Relaxed structures from a DFT study of As on Zn's site in ZnTe (F-43m)

They can include metastable forms and reference structures, such as a clean host or a free molecule. Learned potentials proposed many of the starting structures, and made any amorphous part.

A periodic cell (AsTe27Zn26, charge -3), relaxed in HSE06:
54
Lattice="9.1221 0 -9.1221 0 9.1221 -9.1221 9.1221 9.1221 0" pbc="T T T"
Zn 12.085 12.141 -18.077
Te 10.471 10.51 -16.918
Te 13.72 13.702 -16.877
Te 15.697 16.426 -15.825
Zn 12.081 9.252 -15.307
Zn 9.222 12.125 -15.332
Zn 12.282 15.162 -15.261
Zn 15.177 12.284 -15.241
Te 10.64 7.588 -13.794
Te 13.723 10.632 -13.758
Te 10.694 13.639 -13.76
Te 16.837 13.72 -13.797
Te 7.64 10.749 -13.656
Te 13.455 16.768 -13.494
Zn 15.241 15.198 -12.324
Zn 12.148 6.127 -12.171
Zn 9.129 9.089 -12.248
Zn 12.21 12.134 -12.217
Zn 9.235 15.164 -12.189
Zn 15.287 9.27 -12.123
Zn 18.066 12.168 -12.142
Te 10.653 4.536 -10.682
Te 7.594 7.595 -10.699
Te 13.774 7.608 -10.681
Te 10.693 10.568 -10.696
Te 7.671 13.599 -10.722
Te 13.764 13.649 -10.725
Te 4.517 10.676 -10.619
Te 10.566 16.696 -10.554
Te 16.899 10.533 -10.519
Zn 9.167 6.099 -9.18
Zn 6.079 9.14 -9.159
Zn 9.177 12.116 -9.166
Zn 15.33 12.14 -9.238
Zn 12.209 15.165 -9.236
Zn 12.255 9.093 -9.123
As 8.564 16.893 -8.514
Te 13.655 10.765 -7.653
Te 10.723 13.612 -7.677
Te 7.625 4.59 -7.63
Te 4.545 7.605 -7.641
Te 10.682 7.597 -7.612
Te 7.611 10.641 -7.621
Zn 9.199 15.518 -6.621
Zn 3.018 3.061 -6.061
Zn 6.111 6.144 -6.106
Zn 9.153 9.14 -6.086
Zn 5.79 0.349 -5.8
Te 4.572 4.593 -4.579
Te 7.644 7.605 -4.543
Te 10.614 10.68 -4.532
Zn 6.046 3.057 -3.021
Zn 2.862 0.032 -2.868
Zn 6.711 6.53 -0.24

A periodic cell (AsTe27Zn26, charge -1, net moment 2 μB), relaxed in HSE06:
54
Lattice="9.1221 0 -9.1221 0 9.1221 -9.1221 9.1221 9.1221 0" pbc="T T T"
Zn 12.015 12.047 -18.145
Te 10.432 10.395 -16.916
Te 13.597 13.593 -16.713
Te 16.358 16.63 -16.365
Zn 12.071 9.215 -15.279
Zn 9.204 12.045 -15.327
Zn 15.172 12.162 -15.166
Zn 12.162 15.187 -15.182
Zn 9.051 6.113 -15.105
Te 10.635 7.633 -13.662
Te 13.67 10.583 -13.68
Te 10.632 13.592 -13.744
Te 13.685 16.716 -13.658
Te 7.614 10.722 -13.637
Te 16.715 13.625 -13.619
Zn 12.184 12.161 -12.177
Zn 9.181 15.192 -12.228
Zn 6.095 6.079 -12.13
Zn 12.149 6.125 -12.12
Zn 9.111 9.152 -12.141
Zn 15.265 9.217 -12.079
Zn 9.062 3.002 -12.046
Te 11.005 16.618 -10.992
Te 10.647 4.55 -10.612
Te 7.61 7.608 -10.615
Te 13.686 7.634 -10.61
Te 4.59 10.724 -10.607
Te 10.637 10.671 -10.616
Te 13.737 13.617 -10.631
Te 7.618 13.78 -10.603
Te 16.854 10.523 -10.492
As 8.875 16.925 -9.372
Zn 6.18 2.996 -9.153
Zn 3.136 6.102 -9.169
Zn 9.132 6.078 -9.092
Zn 6.087 9.153 -9.112
Zn 12.165 9.155 -9.088
Zn 9.121 12.22 -9.107
Zn 15.107 6.068 -9.043
Te 7.615 4.548 -7.574
Te 4.571 7.631 -7.586
Te 10.649 7.611 -7.576
Te 7.612 10.671 -7.586
Te 13.635 10.746 -7.591
Te 10.591 13.835 -7.637
Zn 2.983 3.194 -6.117
Zn 6.112 6.125 -6.069
Zn 9.139 9.154 -6.058
Zn 5.94 0.198 -5.936
Te 10.63 10.746 -4.585
Te 4.558 4.619 -4.545
Te 7.618 7.637 -4.531
Zn 3.167 0.207 -3.161
Zn 6.109 3.143 -2.993

A periodic cell (AsTe27Zn26, charge +1), relaxed in DD-RSH-CAM:
54
Lattice="9.1221 0 -9.1221 0 9.1221 -9.1221 9.1221 9.1221 0" pbc="T T T"
Te 10.595 10.625 -16.774
Te 13.651 13.634 -16.717
Te 16.551 16.686 -16.529
Zn 9.119 6.056 -15.156
Te 10.623 7.601 -13.671
Te 13.671 10.611 -13.695
Te 10.648 13.634 -13.713
Te 16.707 13.644 -13.662
Te 13.686 16.663 -13.68
Te 7.592 10.657 -13.64
Zn 12.177 6.104 -12.166
Zn 12.163 12.143 -12.165
Zn 9.145 15.188 -12.197
Zn 6.105 6.078 -12.139
Zn 9.123 9.134 -12.142
Te 10.843 16.683 -10.811
Te 4.605 10.658 -10.651
Te 13.705 13.644 -10.66
Te 10.643 4.589 -10.643
Te 7.606 7.603 -10.638
Te 13.681 7.605 -10.62
Te 10.64 10.647 -10.634
Te 16.726 10.691 -10.634
Te 7.627 13.733 -10.616
As 9.089 18.1 -9.156
Zn 3.092 6.053 -9.122
Zn 9.127 6.109 -9.116
Zn 15.164 6.065 -9.101
Zn 6.102 9.134 -9.12
Zn 12.148 9.131 -9.117
Zn 9.122 12.171 -9.121
Zn 6.053 3.072 -9.048
Te 7.601 4.589 -7.599
Te 4.575 7.6 -7.618
Te 10.648 7.601 -7.595
Te 7.61 10.647 -7.603
Te 13.648 10.655 -7.59
Te 10.623 13.722 -7.621
Zn 9.05 3.05 -6.07
Zn 3.024 3.098 -6.095
Zn 6.079 6.104 -6.063
Zn 12.149 6.07 -6.093
Zn 3.034 9.066 -6.088
Zn 9.127 9.131 -6.093
Zn 6.078 12.143 -6.082
Zn 5.983 0.089 -5.975
Te 4.56 4.574 -4.561
Te 7.624 7.605 -4.559
Te 10.653 10.653 -4.593
Zn 3.148 0.088 -3.137
Zn 0.07 3.07 -3.067
Zn 6.103 3.112 -3.019
Zn 6.075 9.086 -3.045
Zn 3.053 3.052 -0.074

A periodic cell (AsTe27Zn26, net moment 1 μB), relaxed in DD-RSH-CAM:
54
Lattice="9.1221 0 -9.1221 0 9.1221 -9.1221 9.1221 9.1221 0" pbc="T T T"
Zn 12.076 12.074 -18.176
Zn 15.148 15.194 -18.172
Te 10.445 10.452 -16.923
Te 13.628 13.618 -16.713
Te 16.504 16.671 -16.463
Zn 12.069 9.183 -15.299
Zn 9.195 12.075 -15.29
Zn 15.198 12.167 -15.186
Zn 12.176 15.199 -15.189
Zn 9.131 6.092 -15.126
Te 10.659 7.633 -13.662
Te 13.638 10.623 -13.727
Te 10.651 13.622 -13.733
Te 13.714 16.688 -13.655
Te 7.635 10.72 -13.623
Te 16.733 13.645 -13.64
Zn 15.172 9.149 -12.19
Zn 12.179 12.168 -12.168
Zn 9.197 15.199 -12.208
Zn 6.123 6.081 -12.122
Zn 12.184 6.127 -12.136
Zn 9.133 9.148 -12.141
Zn 6.139 12.272 -12.105
Te 10.912 16.667 -10.851
Te 16.688 10.704 -10.667
Te 10.684 4.585 -10.605
Te 7.623 7.616 -10.62
Te 13.706 7.631 -10.606
Te 4.623 10.719 -10.608
Te 10.654 10.668 -10.621
Te 13.728 13.646 -10.634
Te 7.657 13.789 -10.586
Zn 3.126 6.088 -9.109
Zn 9.139 6.101 -9.102
Zn 6.104 9.148 -9.109
Zn 12.166 9.149 -9.1
Zn 9.139 12.199 -9.104
Zn 6.098 3.081 -9.026
Te 7.639 4.586 -7.554
Te 4.586 7.632 -7.581
Te 10.664 7.611 -7.579
Te 7.625 10.667 -7.588
Te 13.664 10.677 -7.565
Te 10.64 13.758 -7.604
Zn 3.041 3.13 -6.074
Zn 6.11 6.128 -6.052
Zn 9.144 9.149 -6.075
Zn 6.015 0.139 -5.925
Te 10.678 10.674 -4.572
Te 4.584 4.603 -4.536
Te 7.64 7.633 -4.531
Zn 3.198 0.133 -3.103
Zn 0.088 3.075 -3.019
As 8.659 8.502 -0.457

A periodic cell (AsTe27Zn26, charge -1), relaxed in DD-RSH-CAM:
54
Lattice="9.1221 0 -9.1221 0 9.1221 -9.1221 9.1221 9.1221 0" pbc="T T T"
Zn 15.032 15.08 -18.158
Zn 12.078 12.072 -18.136
Te 10.455 10.529 -16.867
Te 13.556 13.602 -16.611
Te 16.497 16.62 -16.622
Zn 12.061 9.217 -15.314
Zn 9.091 6.102 -15.182
Zn 15.205 12.147 -15.179
Zn 9.39 12.163 -15.19
Zn 12.081 15.131 -15.035
Te 10.634 7.627 -13.699
Te 7.665 10.695 -13.693
Te 13.584 10.672 -13.722
Te 13.77 16.681 -13.692
Te 16.76 13.623 -13.645
Te 10.454 13.798 -13.526
Zn 15.113 9.155 -12.267
Zn 12.134 6.111 -12.157
Zn 3.246 9.234 -12.209
Zn 12.097 12.276 -12.23
Zn 6.122 6.049 -12.124
Zn 9.118 9.146 -12.15
Te 11.061 16.463 -11.066
Te 16.728 10.537 -10.681
Te 10.672 4.554 -10.603
Te 7.633 7.59 -10.619
Te 13.694 7.589 -10.64
Te 4.628 10.706 -10.582
Te 10.67 10.654 -10.642
Te 13.788 13.566 -10.627
Te 7.515 13.623 -10.539
Zn 3.176 6.081 -9.154
Zn 6.187 2.985 -9.052
Zn 9.135 6.075 -9.076
Zn 6.118 9.122 -9.102
Zn 12.166 9.117 -9.12
Zn 9.165 12.163 -9.098
Te 4.582 7.622 -7.575
Te 10.694 7.573 -7.567
Te 7.645 10.637 -7.569
Te 13.677 10.646 -7.587
Te 10.651 13.764 -7.634
Te 7.67 4.515 -7.542
Zn 3.03 3.101 -6.117
Zn 6.086 6.041 -6.106
Zn 9.188 9.12 -6.063
Zn 6.086 0.081 -6.007
Te 4.548 4.573 -4.552
Te 7.56 7.629 -4.62
Te 10.708 10.652 -4.562
Zn 6.103 3.049 -3.074
Zn 0.071 3.01 -2.994
Zn 8.443 6.74 -2.342
As 8.831 8.369 -0.532

A periodic cell (AsTe27Zn26, charge -2, net moment 1 μB), relaxed in DD-RSH-CAM:
54
Lattice="9.1221 0 -9.1221 0 9.1221 -9.1221 9.1221 9.1221 0" pbc="T T T"
Zn 12.022 12.086 -18.067
Te 10.4 10.409 -16.912
Te 13.683 13.679 -16.908
Te 15.857 16.359 -15.928
Zn 12.098 9.257 -15.296
Zn 9.18 12.082 -15.335
Zn 12.252 15.129 -15.288
Zn 15.181 12.323 -15.242
Te 13.718 10.668 -13.768
Te 10.673 13.609 -13.788
Te 10.676 7.643 -13.705
Te 16.869 13.681 -13.743
Te 7.607 10.75 -13.621
Te 13.522 16.719 -13.562
Zn 15.266 15.156 -12.292
Zn 9.1 9.116 -12.189
Zn 15.264 9.284 -12.15
Zn 12.191 12.141 -12.214
Zn 9.22 15.162 -12.246
Zn 12.137 6.063 -12.146
Zn 18.064 12.104 -12.073
Te 10.631 4.504 -10.653
Te 7.581 7.584 -10.677
Te 13.695 7.665 -10.708
Te 10.653 10.624 -10.666
Te 13.776 13.615 -10.716
Te 7.654 13.707 -10.669
Te 10.719 16.679 -10.714
Te 4.535 10.7 -10.596
Te 16.886 10.435 -10.463
Zn 9.146 6.082 -9.161
Zn 15.328 12.098 -9.221
Zn 12.255 15.161 -9.23
Zn 6.085 9.14 -9.144
Zn 12.187 9.123 -9.106
Zn 9.137 12.16 -9.137
As 8.812 16.78 -8.716
Te 10.68 13.697 -7.667
Te 7.603 4.569 -7.622
Te 4.541 7.615 -7.629
Te 10.658 7.589 -7.604
Te 7.596 10.66 -7.609
Te 13.629 10.757 -7.633
Zn 0.137 6.478 -6.467
Zn 2.987 3.1 -6.062
Zn 6.104 6.141 -6.107
Zn 9.135 9.139 -6.096
Zn 5.83 0.299 -5.842
Te 4.567 4.6 -4.578
Te 10.595 10.696 -4.552
Te 7.622 7.617 -4.547
Zn 2.985 0.118 -2.989
Zn 6.044 3.114 -2.98
Zn 6.618 6.681 -0.281

A periodic cell (AsTe27Zn26, charge -3), relaxed in DD-RSH-CAM:
54
Lattice="9.1221 0 -9.1221 0 9.1221 -9.1221 9.1221 9.1221 0" pbc="T T T"
Zn 12.081 12.136 -18.074
Te 10.449 10.487 -16.95
Te 13.74 13.717 -16.912
Te 15.685 16.44 -15.806
Zn 12.071 9.258 -15.316
Zn 9.23 12.12 -15.348
Zn 15.18 12.296 -15.251
Zn 12.306 15.165 -15.274
Te 10.64 7.583 -13.798
Te 13.728 10.636 -13.766
Te 10.706 13.642 -13.773
Te 16.858 13.725 -13.809
Te 7.654 10.758 -13.655
Te 13.435 16.773 -13.478
Zn 9.129 9.082 -12.25
Zn 15.25 15.203 -12.346
Zn 12.145 6.126 -12.172
Zn 12.21 12.133 -12.217
Zn 9.242 15.164 -12.188
Zn 15.294 9.277 -12.114
Zn 18.06 12.159 -12.135
Te 10.654 4.531 -10.685
Te 7.589 7.593 -10.699
Te 13.772 7.604 -10.685
Te 10.696 10.561 -10.697
Te 7.675 13.594 -10.723
Te 13.778 13.651 -10.736
Te 4.52 10.681 -10.617
Te 16.929 10.506 -10.494
Te 10.545 16.707 -10.531
Zn 9.169 6.098 -9.182
Zn 6.077 9.137 -9.158
Zn 9.178 12.109 -9.165
Zn 15.347 12.134 -9.246
Zn 12.212 15.166 -9.242
Zn 12.258 9.085 -9.12
As 8.548 16.895 -8.507
Te 13.657 10.775 -7.665
Te 10.724 13.614 -7.679
Te 7.624 4.595 -7.629
Te 4.54 7.607 -7.638
Te 10.682 7.596 -7.607
Te 7.609 10.639 -7.617
Zn 9.183 15.503 -6.611
Zn 3.021 3.062 -6.058
Zn 6.111 6.148 -6.105
Zn 9.152 9.136 -6.082
Zn 5.766 0.371 -5.773
Te 4.575 4.597 -4.58
Te 7.642 7.605 -4.534
Te 10.613 10.685 -4.533
Zn 6.043 3.056 -3.025
Zn 2.844 0.045 -2.85
Zn 6.688 6.504 -0.217

A periodic cell (AsTe27Zn26, charge -1, net moment 2 μB), relaxed in DD-RSH-CAM:
54
Lattice="9.1221 0 -9.1221 0 9.1221 -9.1221 9.1221 9.1221 0" pbc="T T T"
Zn 15.104 15.187 -18.156
Zn 11.996 12.029 -18.145
Te 10.4 10.347 -16.949
Te 13.582 13.579 -16.713
Te 16.337 16.646 -16.351
Zn 12.062 9.215 -15.287
Zn 9.205 12.026 -15.348
Zn 15.172 12.164 -15.164
Zn 12.165 15.189 -15.179
Zn 9.041 6.116 -15.105
Te 10.632 13.58 -13.76
Te 10.634 7.632 -13.662
Te 13.666 10.586 -13.683
Te 13.687 16.719 -13.657
Te 7.62 10.733 -13.625
Te 16.716 13.618 -13.608
Zn 12.185 12.164 -12.176
Zn 9.19 15.188 -12.232
Zn 6.093 6.079 -12.133
Zn 12.153 6.127 -12.121
Zn 9.112 9.149 -12.139
Zn 15.269 9.22 -12.075
Zn 9.06 2.987 -12.031
Te 11.018 16.634 -11.013
Te 10.649 4.556 -10.615
Te 7.608 7.607 -10.618
Te 13.69 7.636 -10.608
Te 4.602 10.735 -10.601
Te 10.637 10.674 -10.617
Te 13.748 13.611 -10.63
Te 7.623 13.792 -10.598
Te 16.881 10.48 -10.462
As 8.906 16.899 -9.338
Zn 6.196 2.983 -9.156
Zn 3.136 6.107 -9.178
Zn 9.13 6.079 -9.093
Zn 6.089 9.15 -9.112
Zn 12.163 9.153 -9.089
Zn 9.121 12.22 -9.106
Te 7.613 4.555 -7.571
Te 4.571 7.631 -7.587
Te 10.651 7.61 -7.574
Te 7.612 10.675 -7.587
Te 13.623 10.757 -7.597
Te 10.583 13.854 -7.645
Zn 2.975 3.209 -6.125
Zn 6.11 6.126 -6.065
Zn 9.138 9.152 -6.06
Zn 5.926 0.228 -5.923
Te 10.625 10.758 -4.597
Te 4.556 4.619 -4.546
Te 7.621 7.638 -4.528
Zn 3.182 0.235 -3.174
Zn 6.112 3.156 -2.99

A periodic cell (AsTe27Zn26, charge -1), relaxed in r2SCAN+rVV10:
54
Lattice="9.1221 0 -9.1221 0 9.1221 -9.1221 9.1221 9.1221 0" pbc="T T T"
Zn 15.018 15.082 -18.153
Zn 12.094 12.086 -18.148
Te 10.51 10.552 -16.834
Te 13.568 13.594 -16.619
Te 16.475 16.581 -16.584
Zn 12.079 9.203 -15.295
Zn 9.1 6.091 -15.17
Zn 15.208 12.147 -15.177
Zn 9.364 12.157 -15.195
Zn 12.109 15.145 -15.059
Te 10.63 7.619 -13.69
Te 7.643 10.681 -13.678
Te 13.594 10.667 -13.723
Te 13.768 16.691 -13.679
Te 16.757 13.619 -13.645
Te 10.521 13.748 -13.579
Zn 15.098 9.153 -12.268
Zn 12.137 6.105 -12.157
Zn 3.243 9.23 -12.204
Zn 12.119 12.253 -12.215
Zn 6.123 6.05 -12.128
Zn 9.113 9.142 -12.143
Te 11.082 16.46 -11.061
Te 16.69 10.578 -10.722
Te 10.667 4.552 -10.609
Te 7.626 7.586 -10.618
Te 13.677 7.587 -10.639
Te 4.622 10.691 -10.59
Te 10.657 10.652 -10.633
Te 13.79 13.576 -10.629
Te 7.512 13.65 -10.533
Zn 3.179 6.081 -9.159
Zn 6.174 2.996 -9.055
Zn 9.135 6.079 -9.081
Zn 6.118 9.124 -9.103
Zn 12.165 9.12 -9.117
Zn 9.153 12.169 -9.098
Te 7.656 4.528 -7.554
Te 4.579 7.621 -7.589
Te 10.683 7.581 -7.565
Te 7.641 10.637 -7.568
Te 13.678 10.646 -7.586
Te 10.651 13.76 -7.642
Zn 3.029 3.108 -6.115
Zn 6.082 6.056 -6.106
Zn 9.18 9.126 -6.058
Zn 6.075 0.072 -6.003
Te 4.558 4.569 -4.555
Te 7.551 7.634 -4.604
Te 10.714 10.648 -4.564
Zn 6.104 3.059 -3.053
Zn 0.078 3.019 -3.008
Zn 8.461 6.748 -2.343
As 8.813 8.364 -0.549

A periodic cell (AsTe27Zn26, charge -2, atomic moments summing to 0.6 μB), relaxed in r2SCAN+rVV10:
54
Lattice="9.1221 0 -9.1221 0 9.1221 -9.1221 9.1221 9.1221 0" pbc="T T T"
Zn 12.044 12.09 -18.191
Zn 15.118 15.167 -18.149
Te 10.482 10.443 -16.941
Te 13.593 13.605 -16.709
Te 16.632 16.67 -16.635
Zn 12.079 9.254 -15.265
Zn 9.302 12.101 -15.332
Zn 15.144 12.141 -15.174
Zn 12.09 15.123 -15.135
Zn 18.138 15.167 -15.117
Te 13.785 16.711 -13.826
Te 10.612 7.615 -13.7
Te 13.61 10.646 -13.656
Te 7.646 10.69 -13.722
Te 10.503 13.669 -13.686
Te 16.663 13.614 -13.611
Zn 9.099 9.145 -12.153
Zn 12.144 12.302 -12.194
Zn 12.135 6.134 -12.139
Zn 15.217 9.282 -12.104
Zn 18.143 12.107 -12.05
Zn 15.095 15.149 -12.11
Te 11.423 16.35 -11.515
Te 7.569 7.581 -10.658
Te 10.618 4.559 -10.638
Te 13.689 7.621 -10.622
Te 4.621 10.743 -10.645
Te 10.632 10.665 -10.644
Te 7.57 13.709 -10.588
Te 16.878 10.467 -10.498
Te 13.625 13.682 -10.526
As 9.521 16.796 -9.425
Zn 15.28 12.119 -9.312
Zn 9.085 6.082 -9.095
Zn 6.053 9.114 -9.141
Zn 12.145 9.146 -9.103
Zn 9.103 12.17 -9.102
Zn 2.624 6.498 -8.993
Te 7.592 4.499 -7.617
Te 4.526 7.632 -7.58
Te 10.635 7.59 -7.582
Te 7.574 10.625 -7.59
Te 13.705 10.688 -7.648
Te 10.582 13.698 -7.566
Zn 6.119 0.094 -6.124
Zn 3.059 3.095 -6.14
Zn 6.103 6.075 -6.108
Zn 9.132 9.127 -6.053
Te 4.551 4.594 -4.56
Te 10.621 10.748 -4.61
Te 7.546 7.661 -4.532
Zn 3.266 0.285 -3.273
Zn 6.15 3.109 -3.073
Zn 8.828 6.705 -2.462
